Computed properties of Ba3Ga3Si2SbO14 (P321)

Ba3Ga3Si2SbO14 was built from Ca3Ga3Si2SbO14 (P321) by replacing Ca by Ba.

How was it computed?
VASP relaxed the cell in HSE06, with PBE PAW potentials (O, Si, Ga_d, Sb_GW, Ba_sv_GW), a 520 eV cutoff, Gaussian smearing of 0.02 eV, 25% exact exchange screened at 0.2 1/Å, and energies, forces and stresses corrected to twice the k-points along each axis by r2SCAN's change. A copy was also relaxed with r2SCAN (VASP).

Computing times, on virtual CPUs of a shared Intel Xeon server
Method | k-points | One run
HSE06 (VASP) | 2×2×3 | 8.4 min on 16 CPUs
r2SCAN (VASP) | 3×3×5 | 4.7 min on 4 CPUs
TM (VASP) | 3×3×5 | 7.2 min on 2 CPUs
revTPSS (VASP) | 3×3×5 | 9.2 min on 2 CPUs
M06-2X (VASP) | 2×2×3 | 4.6 min on 16 CPUs
One run is the wall time to compute the 23-atom cell from scratch, at fixed geometry with those k-points, plus any analysis of its bands, orbitals and charges, which differs between methods. Semilocal runs correct the energies, forces and stresses of HSE06 (VASP) for a coarse k-mesh, and a single run's time leaves them out.

Spin-orbit coupling is left out of the properties listed below, though the crystal holds Sb. The HSE06 k-mesh is coarse, which can put its gap about 0.05 eV off.

Where are the atoms?
{"space_group": "P321 (No. 150)", "abc_angstrom": [8.517, 8.517, 5.194], "angles": [90, 90, 120], "sites": [["O", "2d", 0.6667, 0.3333, 0.2098], ["O", "6g", 0.2172, 0.1031, 0.225], ["O", "6g", 0.2974, 0.4735, 0.3594], ["Si", "2d", 0.3333, 0.6667, 0.4831], ["Ba", "3e", 0, 0.434, 0], ["Ga", "3f", 0, 0.7485, 0.5], ["Sb", "1a", 0, 0, 0]]}

What is known of its stability?
At 0 K, the machine-learned potential MACE-MPA-0+D3(BJ) finds no imaginary vibration in a supercell of 46 atoms.

What does the calculation predict?
Property | Method and value
Band gap (eV) | HSE06 gives 5.38, r2SCAN gives 4.22
Formation energy (eV/atom) | HSE06 gives −2.599, r2SCAN gives −2.731
Volume per atom (Å³) | HSE06 gives 14.19, r2SCAN gives 14.18

In HSE06 the gap is indirect; the conduction edge is mainly O s, Ga s, Sb s and O p. M06-2X typically makes a semiconductor's gap 2.3 eV too wide. The hybrid M06-2X in the program VASP disagrees on the band gap, giving 8.56 eV.